Relaxed structures: Pb4CdS3Se2

In Pb4CdS3Se2, every Cd atom was replaced by Zn or Hg. Each began in the structure of Pb4CdS3Se2, and the atoms and the lattice relaxed within its symmetry.

Pb4CdS3Se2 (R3m), relaxed in AM05 (VASP):
{"group": "R3m", "cell": {"a": 4.172, "c": 50.954}, "sites": [["Cd", "3a", 0, 0, 0.998], ["Pb", "3a", 0, 0, 0.2031], ["Pb", "3a", 0, 0, 0.3976], ["Pb", "3a", 0, 0, 0.6033], ["Pb", "3a", 0, 0, 0.7977], ["S", "3a", 0, 0, 0.0978], ["S", "3a", 0, 0, 0.304], ["S", "3a", 0, 0, 0.9033], ["Se", "3a", 0, 0, 0.5005], ["Se", "3a", 0, 0, 0.6946]]}

Pb4CdS3Se2 (R3m), relaxed in MS-B86bl (VASP):
{"group": "R3m", "cell": {"a": 4.225, "c": 51.715}, "sites": [["Cd", "3a", 0, 0, 0.9981], ["Pb", "3a", 0, 0, 0.2028], ["Pb", "3a", 0, 0, 0.3976], ["Pb", "3a", 0, 0, 0.6031], ["Pb", "3a", 0, 0, 0.7977], ["S", "3a", 0, 0, 0.098], ["S", "3a", 0, 0, 0.304], ["S", "3a", 0, 0, 0.9033], ["Se", "3a", 0, 0, 0.5006], ["Se", "3a", 0, 0, 0.6949]]}

Pb4CdS3Se2 (R3m), relaxed in HSE03+SOC (our DFT code):
{"group": "R3m", "cell": {"a": 4.195, "c": 52.248}, "sites": [["Cd", "3a", 0, 0, 0.9954], ["Pb", "3a", 0, 0, 0.201], ["Pb", "3a", 0, 0, 0.396], ["Pb", "3a", 0, 0, 0.6013], ["Pb", "3a", 0, 0, 0.796], ["S", "3a", 0, 0, 0.0999], ["S", "3a", 0, 0, 0.3064], ["S", "3a", 0, 0, 0.9052], ["Se", "3a", 0, 0, 0.5021], ["Se", "3a", 0, 0, 0.6967]]}

Pb4ZnS3Se2 (R3m), unstable to distortion according to a learned potential, relaxed in PBEsol (our DFT code):
{"group": "R3m", "cell": {"a": 4.102, "c": 50.646}, "sites": [["Pb", "3a", 0, 0, 0.2025], ["Pb", "3a", 0, 0, 0.394], ["Pb", "3a", 0, 0, 0.604], ["Pb", "3a", 0, 0, 0.7955], ["S", "3a", 0, 0, 0.0958], ["S", "3a", 0, 0, 0.6937], ["S", "3a", 0, 0, 0.9043], ["Se", "3a", 0, 0, 0.3095], ["Se", "3a", 0, 0, 0.5], ["Zn", "3a", 0, 0, 0.0008]]}

Pb4ZnS3Se2 (R3m), unstable to distortion according to a learned potential, relaxed in r2SCAN (our DFT code):
{"group": "R3m", "cell": {"a": 4.138, "c": 52.584}, "sites": [["Pb", "3a", 0, 0, 0.206], ["Pb", "3a", 0, 0, 0.398], ["Pb", "3a", 0, 0, 0.6074], ["Pb", "3a", 0, 0, 0.7995], ["S", "3a", 0, 0, 0.0939], ["S", "3a", 0, 0, 0.3035], ["S", "3a", 0, 0, 0.9018], ["Se", "3a", 0, 0, 0.4983], ["Se", "3a", 0, 0, 0.6887], ["Zn", "3a", 0, 0, 0.0029]]}

Pb4ZnS3Se2 (R3m), unstable to distortion according to a learned potential, relaxed in AM05 (VASP):
{"group": "R3m", "cell": {"a": 4.11, "c": 50.696}, "sites": [["Pb", "3a", 0, 0, 0.2046], ["Pb", "3a", 0, 0, 0.3962], ["Pb", "3a", 0, 0, 0.6061], ["Pb", "3a", 0, 0, 0.7976], ["S", "3a", 0, 0, 0.0956], ["S", "3a", 0, 0, 0.306], ["S", "3a", 0, 0, 0.904], ["Se", "3a", 0, 0, 0.4999], ["Se", "3a", 0, 0, 0.6905], ["Zn", "3a", 0, 0, 0.9995]]}

Pb4ZnS3Se2 (R3m), unstable to distortion according to a learned potential, relaxed in MS-B86bl (VASP):
{"group": "R3m", "cell": {"a": 4.156, "c": 52.818}, "sites": [["Pb", "3a", 0, 0, 0.206], ["Pb", "3a", 0, 0, 0.3982], ["Pb", "3a", 0, 0, 0.6074], ["Pb", "3a", 0, 0, 0.7998], ["S", "3a", 0, 0, 0.0939], ["S", "3a", 0, 0, 0.3032], ["S", "3a", 0, 0, 0.9016], ["Se", "3a", 0, 0, 0.4983], ["Se", "3a", 0, 0, 0.6886], ["Zn", "3a", 0, 0, 0.003]]}

Pb4ZnS3Se2 (R3m), unstable to distortion according to a learned potential, relaxed in HSE03+SOC (our DFT code):
{"group": "R3m", "cell": {"a": 4.128, "c": 53.946}, "sites": [["Pb", "3a", 0, 0, 0.1992], ["Pb", "3a", 0, 0, 0.3921], ["Pb", "3a", 0, 0, 0.6006], ["Pb", "3a", 0, 0, 0.7933], ["S", "3a", 0, 0, 0.0996], ["S", "3a", 0, 0, 0.6983], ["S", "3a", 0, 0, 0.9069], ["Se", "3a", 0, 0, 0.3123], ["Se", "3a", 0, 0, 0.5026], ["Zn", "3a", 0, 0, 0.9951]]}

Pb4HgS3Se2 (R3m), unstable to distortion according to a learned potential, relaxed in PBEsol (our DFT code):
{"group": "R3m", "cell": {"a": 4.183, "c": 50.61}, "sites": [["Hg", "3a", 0, 0, 0.9982], ["Pb", "3a", 0, 0, 0.2034], ["Pb", "3a", 0, 0, 0.3977], ["Pb", "3a", 0, 0, 0.6036], ["Pb", "3a", 0, 0, 0.7978], ["S", "3a", 0, 0, 0.0977], ["S", "3a", 0, 0, 0.3032], ["S", "3a", 0, 0, 0.9032], ["Se", "3a", 0, 0, 0.5004], ["Se", "3a", 0, 0, 0.6948]]}

Pb4HgS3Se2 (R3m), unstable to distortion according to a learned potential, relaxed in r2SCAN (our DFT code):
{"group": "R3m", "cell": {"a": 4.232, "c": 51.385}, "sites": [["Hg", "3a", 0, 0, 0.9994], ["Pb", "3a", 0, 0, 0.2039], ["Pb", "3a", 0, 0, 0.3984], ["Pb", "3a", 0, 0, 0.6041], ["Pb", "3a", 0, 0, 0.7986], ["S", "3a", 0, 0, 0.097], ["S", "3a", 0, 0, 0.3022], ["S", "3a", 0, 0, 0.9023], ["Se", "3a", 0, 0, 0.4997], ["Se", "3a", 0, 0, 0.6944]]}

Pb4HgS3Se2 (R3m), unstable to distortion according to a learned potential, relaxed in AM05 (VASP):
{"group": "R3m", "cell": {"a": 4.192, "c": 50.702}, "sites": [["Hg", "3a", 0, 0, 0.9984], ["Pb", "3a", 0, 0, 0.2034], ["Pb", "3a", 0, 0, 0.3979], ["Pb", "3a", 0, 0, 0.6035], ["Pb", "3a", 0, 0, 0.7979], ["S", "3a", 0, 0, 0.0977], ["S", "3a", 0, 0, 0.3029], ["S", "3a", 0, 0, 0.903], ["Se", "3a", 0, 0, 0.5003], ["Se", "3a", 0, 0, 0.6949]]}

Pb4HgS3Se2 (R3m), unstable to distortion according to a learned potential, relaxed in MS-B86bl (VASP):
{"group": "R3m", "cell": {"a": 4.249, "c": 51.915}, "sites": [["Hg", "3a", 0, 0, 0.0013], ["Pb", "3a", 0, 0, 0.2046], ["Pb", "3a", 0, 0, 0.3992], ["Pb", "3a", 0, 0, 0.605], ["Pb", "3a", 0, 0, 0.7995], ["S", "3a", 0, 0, 0.0959], ["S", "3a", 0, 0, 0.3012], ["S", "3a", 0, 0, 0.9011], ["Se", "3a", 0, 0, 0.4988], ["Se", "3a", 0, 0, 0.6935]]}

Pb4HgS3Se2 (R3m), unstable to distortion according to a learned potential, relaxed in HSE03+SOC (our DFT code):
{"group": "R3m", "cell": {"a": 4.22, "c": 52.584}, "sites": [["Hg", "3a", 0, 0, 0.9973], ["Pb", "3a", 0, 0, 0.1994], ["Pb", "3a", 0, 0, 0.3941], ["Pb", "3a", 0, 0, 0.5998], ["Pb", "3a", 0, 0, 0.7943], ["S", "3a", 0, 0, 0.0999], ["S", "3a", 0, 0, 0.6997], ["S", "3a", 0, 0, 0.9052], ["Se", "3a", 0, 0, 0.3082], ["Se", "3a", 0, 0, 0.5021]]}

Pb4ZnS3Se2 (R3m), held on the lattice of Pb4CdS3Se2, relaxed in HSE06 (our DFT code):
{"group": "R3m", "cell": {"a": 4.206, "c": 51.51}, "sites": [["Pb", "3a", 0, 0, 0.206], ["Pb", "3a", 0, 0, 0.3981], ["Pb", "3a", 0, 0, 0.6073], ["Pb", "3a", 0, 0, 0.7995], ["S", "3a", 0, 0, 0.094], ["S", "3a", 0, 0, 0.3033], ["S", "3a", 0, 0, 0.9018], ["Se", "3a", 0, 0, 0.4983], ["Se", "3a", 0, 0, 0.6889], ["Zn", "3a", 0, 0, 0.0028]]}

Pb4ZnS3Se2 (R3m), held on the lattice of Pb4CdS3Se2, relaxed in PBEsol (our DFT code):
{"group": "R3m", "cell": {"a": 4.163, "c": 50.865}, "sites": [["Pb", "3a", 0, 0, 0.2051], ["Pb", "3a", 0, 0, 0.3968], ["Pb", "3a", 0, 0, 0.6066], ["Pb", "3a", 0, 0, 0.7983], ["S", "3a", 0, 0, 0.095], ["S", "3a", 0, 0, 0.3051], ["S", "3a", 0, 0, 0.9033], ["Se", "3a", 0, 0, 0.4994], ["Se", "3a", 0, 0, 0.6897], ["Zn", "3a", 0, 0, 0.0007]]}

Pb4ZnS3Se2 (R3m), held on the lattice of Pb4CdS3Se2, relaxed in r2SCAN (our DFT code):
{"group": "R3m", "cell": {"a": 4.208, "c": 51.582}, "sites": [["Pb", "3a", 0, 0, 0.2006], ["Pb", "3a", 0, 0, 0.3927], ["Pb", "3a", 0, 0, 0.6021], ["Pb", "3a", 0, 0, 0.7941], ["S", "3a", 0, 0, 0.098], ["S", "3a", 0, 0, 0.6965], ["S", "3a", 0, 0, 0.906], ["Se", "3a", 0, 0, 0.3111], ["Se", "3a", 0, 0, 0.5016], ["Zn", "3a", 0, 0, 0.9973]]}

Pb4ZnS3Se2 (R3m), held on the lattice of Pb4CdS3Se2, relaxed in AM05 (VASP):
{"group": "R3m", "cell": {"a": 4.172, "c": 50.954}, "sites": [["Pb", "3a", 0, 0, 0.2015], ["Pb", "3a", 0, 0, 0.3933], ["Pb", "3a", 0, 0, 0.6029], ["Pb", "3a", 0, 0, 0.7947], ["S", "3a", 0, 0, 0.097], ["S", "3a", 0, 0, 0.6953], ["S", "3a", 0, 0, 0.9052], ["Se", "3a", 0, 0, 0.3104], ["Se", "3a", 0, 0, 0.5008], ["Zn", "3a", 0, 0, 0.9989]]}

Pb4ZnS3Se2 (R3m), held on the lattice of Pb4CdS3Se2, relaxed in MS-B86bl (VASP):
{"group": "R3m", "cell": {"a": 4.224, "c": 51.725}, "sites": [["Pb", "3a", 0, 0, 0.2059], ["Pb", "3a", 0, 0, 0.398], ["Pb", "3a", 0, 0, 0.6072], ["Pb", "3a", 0, 0, 0.7996], ["S", "3a", 0, 0, 0.0941], ["S", "3a", 0, 0, 0.3033], ["S", "3a", 0, 0, 0.9019], ["Se", "3a", 0, 0, 0.4985], ["Se", "3a", 0, 0, 0.6888], ["Zn", "3a", 0, 0, 0.0025]]}

Pb4ZnS3Se2 (R3m), held on the lattice of Pb4CdS3Se2, relaxed in HSE03+SOC (our DFT code):
{"group": "R3m", "cell": {"a": 4.194, "c": 52.234}, "sites": [["Pb", "3a", 0, 0, 0.2065], ["Pb", "3a", 0, 0, 0.399], ["Pb", "3a", 0, 0, 0.6076], ["Pb", "3a", 0, 0, 0.8003], ["S", "3a", 0, 0, 0.0934], ["S", "3a", 0, 0, 0.3021], ["S", "3a", 0, 0, 0.9009], ["Se", "3a", 0, 0, 0.4977], ["Se", "3a", 0, 0, 0.6881], ["Zn", "3a", 0, 0, 0.0043]]}
